Relaxed structures: Cd8S5SeTe2

In Cd8S5SeTe2, one Te atom in 4 was replaced by P or As. All runs used one cell of 32 atoms, in which the atoms and the lattice relaxed.

P substituting for Te in Cd8S5SeTe2 (Pmm2), 1 in 4, spin-polarized, relaxed in r2SCAN:
32
Lattice="8.4439 0 0 0 -8.5219 0.0048 4.222 0.0068 -12.2063" pbc="T T T"
Te 4.222 -2.135 -10.757
P 4.222 -6.362 -10.725
Te 8.444 -6.377 -10.687
Te 8.444 -2.133 -10.725
Cd 6.119 -6.312 -9.068
Cd 10.769 -6.312 -9.068
Cd 6.313 -2.191 -8.878
Cd 10.575 -2.191 -8.878
Se 6.312 -8.475 -7.484
Se 10.575 -8.475 -7.484
S 6.311 -4.295 -7.462
S 10.577 -4.295 -7.462
Cd 8.444 -4.291 -6.038
Cd 4.222 -4.248 -5.972
Cd 8.444 -8.501 -5.929
Cd 4.222 -0.02 -5.877
S 8.444 -2.158 -4.596
S 4.222 -6.368 -4.532
S 8.444 -6.366 -4.548
S 4.222 -2.157 -4.494
Cd 2.109 -6.385 -3.112
Cd 6.335 -6.385 -3.112
Cd 2.067 -2.135 -3.099
Cd 6.377 -2.135 -3.099
S 2.071 -8.513 -1.689
S 6.373 -8.513 -1.689
S 2.075 -4.267 -1.69
S 6.369 -4.267 -1.69
Cd 4.222 -8.497 -0.313
Cd 4.222 -4.288 -0.323
Cd 8.444 -4.473 -0.175
Cd 8.444 -8.3 -0.141

P substituting for Te in Cd8S5SeTe2 (Pmm2), 1 in 4, spin-polarized, relaxed in PBEsol:
32
Lattice="8.3615 0 0 0 -8.4379 0.0036 4.1808 0.005 -12.0988" pbc="T T T"
Te 4.181 -2.119 -10.666
P 4.181 -6.298 -10.639
Te 8.362 -6.313 -10.586
Te 8.362 -2.119 -10.629
Cd 6.054 -6.247 -8.98
Cd 10.669 -6.247 -8.98
Cd 6.25 -2.176 -8.818
Cd 10.473 -2.176 -8.818
Se 6.251 -8.394 -7.429
Se 10.472 -8.394 -7.429
S 6.249 -4.253 -7.396
S 10.474 -4.253 -7.396
Cd 8.362 -4.247 -5.984
Cd 8.362 -8.418 -5.88
Cd 4.181 -4.204 -5.92
Cd 4.181 -0.021 -5.829
S 8.362 -2.135 -4.554
S 4.181 -6.307 -4.496
S 8.362 -6.304 -4.509
S 4.181 -2.135 -4.454
Cd 2.09 -6.325 -3.084
Cd 6.272 -6.325 -3.084
Cd 2.048 -2.112 -3.069
Cd 6.313 -2.112 -3.069
S 2.051 -8.428 -1.667
S 6.31 -8.428 -1.667
S 2.055 -4.226 -1.675
S 6.306 -4.226 -1.675
Cd 4.181 -8.42 -0.299
Cd 4.181 -4.242 -0.318
Cd 8.362 -4.418 -0.178
Cd 8.362 -8.23 -0.138

As substituting for Te in Cd8S5SeTe2 (Pmm2), 1 in 4, spin-polarized, relaxed in r2SCAN:
32
Lattice="8.4571 0 0 0 -8.5374 0.0005 4.2286 0.0007 -12.2434" pbc="T T T"
As 4.229 -6.386 -10.781
Te 4.229 -2.154 -10.78
Te 8.457 -2.146 -10.755
Te 8.457 -6.389 -10.725
Cd 6.17 -6.329 -9.014
Cd 10.745 -6.329 -9.014
Cd 6.33 -2.202 -8.942
Cd 10.584 -2.202 -8.942
Se 6.331 -8.516 -7.497
Se 10.583 -8.516 -7.497
S 6.329 -4.285 -7.467
S 10.585 -4.285 -7.467
Cd 4.229 -4.255 -5.994
Cd 8.457 -4.287 -6.035
Cd 8.457 -8.523 -5.932
Cd 4.229 -0.016 -5.901
S 4.229 -6.381 -4.559
S 8.457 -6.378 -4.561
S 8.457 -2.16 -4.59
S 4.229 -2.159 -4.526
Cd 2.117 -6.399 -3.132
Cd 6.341 -6.399 -3.132
Cd 2.087 -2.139 -3.119
Cd 6.37 -2.139 -3.119
S 2.093 -8.531 -1.713
S 6.364 -8.531 -1.713
S 2.096 -4.275 -1.716
S 6.361 -4.275 -1.716
Cd 4.229 -8.536 -0.304
Cd 4.229 -4.27 -0.32
Cd 8.457 -8.403 -0.199
Cd 8.457 -4.407 -0.233

As substituting for Te in Cd8S5SeTe2 (Pmm2), 1 in 4, spin-polarized, relaxed in PBEsol:
32
Lattice="8.4005 0 0 0 -8.428 0.0005 4.2003 0.0006 -12.143" pbc="T T T"
As 4.2 -6.298 -10.673
Te 4.2 -2.129 -10.691
Te 8.401 -2.12 -10.664
Te 8.401 -6.309 -10.63
Cd 6.142 -6.243 -8.949
Cd 10.659 -6.243 -8.949
Cd 6.29 -2.178 -8.874
Cd 10.511 -2.178 -8.874
Se 6.29 -8.407 -7.438
Se 10.511 -8.407 -7.438
S 6.289 -4.23 -7.402
S 10.512 -4.23 -7.402
Cd 4.2 -4.201 -5.953
Cd 8.401 -4.23 -5.987
Cd 8.401 -8.415 -5.888
Cd 4.2 -0.017 -5.862
S 4.2 -6.3 -4.52
S 8.401 -6.297 -4.519
S 4.2 -2.132 -4.486
S 8.401 -2.132 -4.544
Cd 2.104 -6.319 -3.11
Cd 6.297 -6.319 -3.11
Cd 2.076 -2.109 -3.096
Cd 6.325 -2.109 -3.096
S 2.079 -8.422 -1.689
S 6.321 -8.422 -1.689
S 2.084 -4.22 -1.697
S 6.316 -4.22 -1.697
Cd 4.2 -8.421 -0.298
Cd 4.2 -4.224 -0.315
Cd 8.401 -8.286 -0.204
Cd 8.401 -4.357 -0.247
